Relaxed structures: SrLaFe2O6

A uniaxial stress strained SrLaFe2O6 along [001]. Positive strain is tensile. The atoms and the rest of the lattice relaxed, so that the only stress is the imposed one.

SrLaFe2O6 (P4/mmm), -1% uniaxial strain along [001], spin-polarized, relaxed in PBEsol (VASP):
{"group": "P4/mmm", "cell": {"a": 3.814, "c": 7.544}, "sites": [["Fe", "2h", 0.5, 0.5, 0.2468], ["La", "1b", 0, 0, 0.5], ["O", "1c", 0.5, 0.5, 0], ["O", "1d", 0.5, 0.5, 0.5], ["O", "4i", 0, 0.5, 0.2594], ["Sr", "1a", 0, 0, 0]]}

SrLaFe2O6 (P4/mmm), +1% uniaxial strain along [001], spin-polarized, relaxed in PBEsol (VASP):
{"group": "P4/mmm", "cell": {"a": 3.792, "c": 7.697}, "sites": [["Fe", "2h", 0.5, 0.5, 0.2459], ["La", "1b", 0, 0, 0.5], ["O", "1c", 0.5, 0.5, 0], ["O", "1d", 0.5, 0.5, 0.5], ["O", "4i", 0, 0.5, 0.2594], ["Sr", "1a", 0, 0, 0]]}

SrLaFe2O6 (P4/mmm), +2% uniaxial strain along [001], spin-polarized, relaxed in PBEsol (VASP):
{"group": "P4/mmm", "cell": {"a": 3.782, "c": 7.773}, "sites": [["Fe", "2h", 0.5, 0.5, 0.2456], ["La", "1b", 0, 0, 0.5], ["O", "1c", 0.5, 0.5, 0], ["O", "1d", 0.5, 0.5, 0.5], ["O", "4i", 0, 0.5, 0.2595], ["Sr", "1a", 0, 0, 0]]}

SrLaFe2O6 (P4/mmm), +2% uniaxial strain along [001], other dimensions held, spin-polarized, relaxed in PBEsol (VASP):
{"group": "P4/mmm", "cell": {"a": 3.802, "c": 7.773}, "sites": [["Fe", "2h", 0.5, 0.5, 0.246], ["La", "1b", 0, 0, 0.5], ["O", "1c", 0.5, 0.5, 0], ["O", "1d", 0.5, 0.5, 0.5], ["O", "4i", 0, 0.5, 0.2598], ["Sr", "1a", 0, 0, 0]]}
